Relaxed structures: TaMo2S6

One point defect at a time was put into a sheet of TaMo2S6: S vacancy (next to 2 Mo and 1 Ta); Mo vacancy (site 1 of 2). The perfect cell has 27 atoms. Its lattice was held, and the atoms relaxed.

A sheet of TaMo2S6, relaxed in r2SCAN:
27
Lattice="7.3761 6.3884 0 -9.22 3.1951 0 0 0 16.1585" pbc="T T F"
S -5.498 3.911 6.526
S 3.108 3.911 6.526
S 2.493 7.105 6.526
S 0.58 1.768 6.55
S -2.464 2.839 6.551
S -0.035 4.962 6.55
S -3.079 6.033 6.551
S 5.527 6.033 6.551
S -0.65 8.157 6.55
Mo -3.049 1.07 8.078
Ta -6.122 2.135 8.078
Mo -0.652 3.187 8.078
Mo -3.664 4.264 8.078
Ta -6.737 5.329 8.078
Ta 1.869 5.329 8.078
Mo -1.266 6.382 8.078
Mo 7.339 6.381 8.078
Mo -4.279 7.459 8.078
S 0.58 1.768 9.606
S -2.464 2.839 9.606
S -5.498 3.911 9.631
S 3.108 3.911 9.631
S -0.035 4.962 9.606
S -3.079 6.033 9.606
S 5.527 6.033 9.606
S 2.493 7.105 9.631
S -0.65 8.157 9.606

A sheet of TaMo2S6, relaxed in PBEsol:
27
Lattice="7.277 6.307 0 -9.0978 3.1564 0 0 0 16.1585" pbc="T T F"
S 0.568 1.745 6.544
S -2.432 2.803 6.545
S -5.42 3.864 6.518
S 3.071 3.862 6.518
S -0.039 4.899 6.544
S -3.039 5.958 6.545
S 5.452 5.956 6.545
S 2.464 7.017 6.518
S -0.646 8.054 6.544
Mo -3.009 1.057 8.078
Ta -6.042 2.109 8.078
Mo -0.643 3.148 8.078
Mo -3.616 4.211 8.078
Ta -6.649 5.263 8.078
Ta 1.841 5.261 8.078
Mo -1.249 6.302 8.078
Mo 7.241 6.3 8.078
Mo -4.223 7.366 8.078
S 0.568 1.745 9.612
S -2.432 2.803 9.611
S -5.42 3.864 9.638
S 3.071 3.862 9.638
S -0.039 4.899 9.612
S -3.039 5.958 9.611
S 5.452 5.956 9.611
S 2.464 7.017 9.638
S -0.646 8.054 9.612

A sheet of TaMo2S6, relaxed in r2SCAN+SOC:
27
Lattice="7.3742 6.3867 0 -9.2177 3.1943 0 0 0 16.1585" pbc="T T F"
S -2.463 2.838 6.549
S -5.497 3.91 6.525
S 3.107 3.91 6.525
S -3.078 6.032 6.549
S 5.526 6.031 6.549
S 2.492 7.103 6.525
S 0.58 1.768 6.55
S -0.034 4.961 6.55
S -0.649 8.155 6.55
Mo -3.047 1.07 8.078
Ta -6.121 2.134 8.078
Mo -0.652 3.186 8.078
Mo -3.662 4.263 8.078
Ta -6.736 5.328 8.078
Ta 1.867 5.327 8.078
Mo -1.267 6.38 8.078
Mo 7.336 6.379 8.078
Mo -4.276 7.457 8.078
S 0.58 1.768 9.606
S -2.463 2.838 9.607
S -5.497 3.91 9.631
S 3.107 3.91 9.631
S -0.034 4.961 9.606
S -3.078 6.032 9.607
S 5.526 6.031 9.607
S 2.492 7.103 9.631
S -0.649 8.155 9.606

A neutral S vacancy (next to 2 Mo and 1 Ta) in a sheet of TaMo2S6, 27-atom cell, relaxed in r2SCAN:
26
Lattice="7.3761 6.3884 0 -9.22 3.1951 0 0 0 16.1585" pbc="T T F"
S -2.474 2.875 6.514
S -5.444 3.9 6.459
S 3.154 3.941 6.459
S -0.071 4.993 6.51
S 5.531 5.995 6.514
S 2.497 7.106 6.516
S -0.672 8.115 6.51
S -3.077 6.034 6.578
S 0.607 1.773 6.97
Ta -6.175 2.143 8.044
Ta 1.823 5.301 8.044
Ta -6.56 5.363 7.988
Mo -3.007 1.078 8.057
Mo -0.734 3.278 8.057
Mo -3.671 4.244 8.091
Mo 4.927 4.28 8.091
Mo -1.251 6.385 8.101
Mo -1.924 9.462 8.057
S -2.453 2.83 9.621
S -5.536 3.907 9.624
S 3.071 3.901 9.624
S -0.023 4.947 9.619
S -3.088 6.031 9.609
S 5.534 6.045 9.621
S 2.485 7.104 9.582
S -0.644 8.175 9.619

A neutral S vacancy (next to 2 Mo and 1 Ta) in a sheet of TaMo2S6, 27-atom cell, relaxed in PBEsol:
26
Lattice="7.277 6.307 0 -9.0978 3.1564 0 0 0 16.1585" pbc="T T F"
S -2.448 2.84 6.518
S -5.365 3.858 6.469
S 3.12 3.888 6.469
S -0.075 4.929 6.511
S 5.451 5.916 6.518
S 2.471 7.018 6.507
S -0.669 8.013 6.511
S -3.038 5.958 6.581
S 0.589 1.749 6.87
Ta -6.086 2.116 8.044
Ta 1.804 5.238 8.044
Ta -6.51 5.29 7.996
Mo -2.972 1.064 8.06
Mo -0.708 3.216 8.051
Mo -3.623 4.193 8.101
Mo 4.862 4.223 8.101
Mo -1.237 6.304 8.103
Mo -1.892 9.368 8.051
S -2.415 2.791 9.625
S -5.459 3.861 9.632
S 3.033 3.851 9.632
S -0.029 4.877 9.62
S -3.046 5.956 9.622
S 5.463 5.974 9.625
S 2.456 7.015 9.594
S -0.645 8.079 9.62

A neutral S vacancy (next to 2 Mo and 1 Ta) in a sheet of TaMo2S6, 27-atom cell, relaxed in r2SCAN+SOC:
26
Lattice="7.3742 6.3867 0 -9.2177 3.1943 0 0 0 16.1585" pbc="T T F"
S -2.473 2.874 6.514
S -5.443 3.898 6.459
S 3.152 3.941 6.459
S -0.069 4.991 6.51
S 5.529 5.994 6.514
S 2.496 7.104 6.515
S -0.67 8.115 6.51
S -3.076 6.032 6.577
S 0.608 1.773 6.966
Ta -6.173 2.142 8.044
Ta 1.822 5.3 8.044
Ta -6.558 5.362 7.987
Mo -3.006 1.078 8.058
Mo -0.733 3.276 8.057
Mo -3.67 4.243 8.092
Mo 4.926 4.279 8.092
Mo -1.251 6.383 8.1
Mo -1.923 9.461 8.057
S -2.452 2.829 9.623
S -5.535 3.906 9.624
S 3.069 3.899 9.624
S -0.024 4.946 9.619
S -3.087 6.03 9.61
S 5.532 6.044 9.623
S 2.483 7.102 9.583
S -0.645 8.173 9.619

A neutral Mo vacancy (site 1 of 2) in a sheet of TaMo2S6, 27-atom cell, relaxed in r2SCAN:
26
Lattice="7.3761 6.3884 0 -9.22 3.1951 0 0 0 16.1585" pbc="T T F"
S 0.593 1.759 6.524
S -5.566 3.898 6.496
S 3.118 3.909 6.538
S 5.573 6.041 6.516
S 2.502 7.11 6.538
S -0.641 8.17 6.524
S -2.422 2.742 6.56
S -0.094 4.951 6.553
S -3.076 6.138 6.56
Ta -6.158 2.184 8.078
Mo -0.662 3.142 8.078
Mo 4.969 4.323 8.078
Ta -6.752 5.271 8.078
Ta 1.841 5.323 8.078
Mo -1.293 6.42 8.078
Mo 7.369 6.387 8.078
Mo 4.375 7.413 8.078
S 0.593 1.759 9.632
S -2.422 2.742 9.596
S 3.118 3.909 9.618
S -0.094 4.951 9.603
S 5.573 6.041 9.64
S -3.076 6.138 9.596
S 2.502 7.11 9.618
S -0.641 8.17 9.632
S -5.566 3.898 9.66

A neutral Mo vacancy (site 1 of 2) in a sheet of TaMo2S6, 27-atom cell, relaxed in PBEsol:
26
Lattice="7.277 6.307 0 -9.0978 3.1564 0 0 0 16.1585" pbc="T T F"
S 0.582 1.733 6.518
S -5.424 3.863 6.529
S 3.076 3.871 6.519
S -0.088 4.89 6.533
S 5.496 5.964 6.504
S 2.472 7.011 6.519
S -0.638 8.07 6.518
S -2.427 2.738 6.584
S -3.058 6.02 6.584
Ta -6.059 2.127 8.078
Mo -0.648 3.12 8.078
Mo 4.884 4.27 8.078
Ta -6.658 5.239 8.078
Ta 1.797 5.253 8.078
Mo -1.265 6.326 8.078
Mo 7.263 6.304 8.078
Mo 4.299 7.31 8.078
S 0.582 1.733 9.638
S -2.427 2.738 9.573
S -5.424 3.863 9.627
S 3.076 3.871 9.637
S -0.088 4.89 9.623
S -3.058 6.02 9.573
S 2.472 7.011 9.637
S -0.638 8.07 9.638
S 5.496 5.964 9.653

A neutral Mo vacancy (site 1 of 2) in a sheet of TaMo2S6, 27-atom cell, relaxed in r2SCAN+SOC:
26
Lattice="7.3742 6.3867 0 -9.2177 3.1943 0 0 0 16.1585" pbc="T T F"
S 0.593 1.759 6.525
S -5.568 3.897 6.494
S 3.117 3.908 6.538
S 5.571 6.04 6.516
S 2.502 7.109 6.538
S -0.641 8.168 6.525
S -2.422 2.743 6.56
S -0.092 4.95 6.552
S -3.075 6.135 6.56
Ta -6.155 2.184 8.078
Mo -0.662 3.142 8.078
Mo 4.969 4.322 8.078
Ta -6.749 5.269 8.078
Ta 1.841 5.322 8.078
Mo -1.293 6.417 8.078
Mo 7.366 6.385 8.078
Mo 4.374 7.411 8.078
S 0.593 1.759 9.631
S -2.422 2.743 9.597
S 3.117 3.908 9.618
S -0.092 4.95 9.604
S 5.571 6.04 9.641
S -3.075 6.135 9.597
S 2.502 7.109 9.618
S -0.641 8.168 9.631
S -5.568 3.897 9.663
